Crystal record: Mg2V2Nb2O9 (P-3c1)

The starting structure is that of Mg2Mn2Ta2O9 (P-3c1), with Mn replaced by V, and Ta replaced by Nb.

VASP relaxed the atoms and the lattice in PBE+U, with PBE PAW potentials (O, Mg, V_pv, Nb_pv), a 520 eV cutoff, Gaussian smearing of 0.05 eV, U = 3.25 eV on V d and 5×5×2 k-points along the computed cell's own vectors. r2SCAN was run once at that geometry, with no U, from the same starting spins. The spins are collinear and spin–orbit coupling is left out, so no moment has an orbital part. An atom's moment is the part within a sphere round it, so the atoms' moments needn't add up to the cell's. In a test, such moments on V to Ni lay typically 0.2 to 0.4 μB from measured ordered moments. In a test, a search of spin orders like the one below ended with antiparallel spins for three in four known antiferromagnets, and with parallel ones for seven in eight ferromagnets.

Computing times, on virtual CPUs of a shared server
Method | k-points | Work | Runs | Total CPU time
PBE+U (VASP) | 5×5×2 | 1 cell of 30 atoms, relaxed | 6 | 4.2 h
r2SCAN (VASP) | 5×5×2 | 1 cell of 30 atoms, fixed geometry | 1 | 78 min
A total includes any relaxation, mostly from another method's geometry, and further runs for band edges, spin states, other properties or references, whose cells and meshes can differ.

The PBE+U formation energy is against the pure elements, each relaxed by the same method but with no U on V. It includes the fitted corrections of Wang et al. (2021) that the Materials Project uses: −0.687 eV for each O and −1.700 eV for each V. In a test on known compounds, such values lay typically 0.05 eV per atom from measured enthalpies, and over 0.18 in one case of ten. It doesn't show whether the crystal is stable against other compounds.

The crystal is trigonal (P-3c1). Its 30-atom cell in JSON:
{"lattice_angstrom": [[5.2591, 0.0, 0.0], [-2.6295, 4.5545, 0.0], [0.0, 0.0, 14.3952]], "species": ["O", "O", "O", "O", "O", "O", "O", "O", "O", "O", "O", "O", "O", "O", "O", "O", "O", "O", "Mg", "Mg", "Mg", "Mg", "V", "V", "V", "V", "Nb", "Nb", "Nb", "Nb"], "fractional": [[0.2907, 0.0, 0.75], [0.7093, 0.0, 0.25], [0.0, 0.2907, 0.75], [0.0, 0.7093, 0.25], [0.7093, 0.7093, 0.75], [0.2907, 0.2907, 0.25], [0.3465, 0.3154, 0.5866], [0.6535, 0.6846, 0.4134], [0.6846, 0.0311, 0.5866], [0.3154, 0.3465, 0.9134], [0.3154, 0.9689, 0.4134], [0.6846, 0.6535, 0.0866], [0.9689, 0.6535, 0.5866], [0.0311, 0.6846, 0.9134], [0.0311, 0.3465, 0.4134], [0.9689, 0.3154, 0.0866], [0.6535, 0.9689, 0.9134], [0.3465, 0.0311, 0.0866], [0.3333, 0.6667, 0.8054], [0.6667, 0.3333, 0.1946], [0.6667, 0.3333, 0.6946], [0.3333, 0.6667, 0.3054], [0.3333, 0.6667, 0.511], [0.6667, 0.3333, 0.489], [0.6667, 0.3333, 0.989], [0.3333, 0.6667, 0.011], [0.0, 0.0, 0.6439], [0.0, 0.0, 0.3561], [0.0, 0.0, 0.8561], [0.0, 0.0, 0.1439]]}

Spin moments in μB, in the same order of atoms:
PBE+U: 0.00 0.00 0.00 0.00 0.00 0.00 0.00 0.00 0.00 0.00 0.00 0.00 0.00 0.00 0.00 0.00 0.00 0.00 0.00 0.00 0.00 0.00 2.59 −2.59 2.59 −2.59 0.00 0.00 0.00 0.00
r2SCAN: 0.00 0.00 0.00 0.00 0.00 0.00 0.00 0.00 0.00 0.00 0.00 0.00 0.00 0.00 0.00 0.00 0.00 0.00 0.00 0.00 0.00 0.00 2.45 −2.45 2.45 −2.45 0.00 0.00 0.00 0.00

Property | Method and value
Net spin moment of the 30-atom cell | PBE+U gives 0.00 μB, r2SCAN gives 0.00 μB
Formation energy | PBE+U gives −2.858 eV/atom
Volume | PBE+U gives 11.49 Å³ per atom

In PBE+U the state given has antiparallel spins that cancel, and a gap at the computed k-points. Its spins started with sizes of 3 μB on V. The crystal was first relaxed from a start with parallel spins, and two other patterns of signs were then tried at that geometry. The lower lay 129 meV per atom of V below the first state, so it was relaxed in its turn and is the one given. The first had parallel spins, with a net moment of 12.00 μB for this cell. An order that wasn't tried may lie lower. The relaxation kept the symmetry of the atoms and their starting spins. Any distortions of under 0.02 Å were then averaged out.